Crystal record: Zr2MoWTe16 (I422)

This crystal was built from ZrWTe8 (P422; itself made from TaTe4 by substitution) by replacing 50% of the W by Mo in an ordered pattern.

How was it computed?
Structure relaxed by PBEsol in the program Quantum ESPRESSO. Also run on that structure: SCAN (VASP). Relaxed separately: the machine-learned potential SevenNet-l3i5.

Computing times, on virtual CPUs of a shared server
Method | k-points | One run
PBEsol (Quantum ESPRESSO) | 5×5×5 | 3 min on 16 CPUs
SCAN (VASP) | 5×5×5 | not given
SevenNet-l3i5 | n/a | under 1 s on 1 CPU
One run is the wall time to compute the 20-atom cell from scratch, at fixed geometry with those k-points, plus any analysis of its bands, orbitals and charges, which differs between methods.

The density of states is a broadened average over interpolated bands, and can be 20% or more from the value at the Fermi level itself.

Where are the atoms?
data_Zr2MoWTe16
_symmetry_space_group_name_H-M 'I422'
_symmetry_Int_Tables_number 97
_cell_length_a 9.153
_cell_length_b 9.153
_cell_length_c 13.785
_cell_angle_alpha 90
_cell_angle_beta 90
_cell_angle_gamma 90
loop_
_atom_site_label
_atom_site_fract_x
_atom_site_fract_y
_atom_site_fract_z
Zr1 0 0 0.2483
Te1 0.0899 0.2372 0.1175
Te2 0.236 0.0907 0.3814
Mo1 0 0 0
W1 0 0 0.5

What does the calculation predict?
Property | Method and value
Formation energy (eV/atom) | PBEsol gives −0.311, SevenNet-l3i5 gives −0.304
Volume per atom (Å³) | PBEsol gives 28.87, SevenNet-l3i5 gives 31.08
Bulk modulus (GPa) | SevenNet-l3i5 gives 20
Density of states within 0.4 eV of E_F (states/eV per atom) | PBEsol gives 0.34, SCAN gives 0.30

It has no band gap in PBEsol.

What is known of its stability?
At 0 K, SevenNet-l3i5 finds a vibration that is very soft or unstable.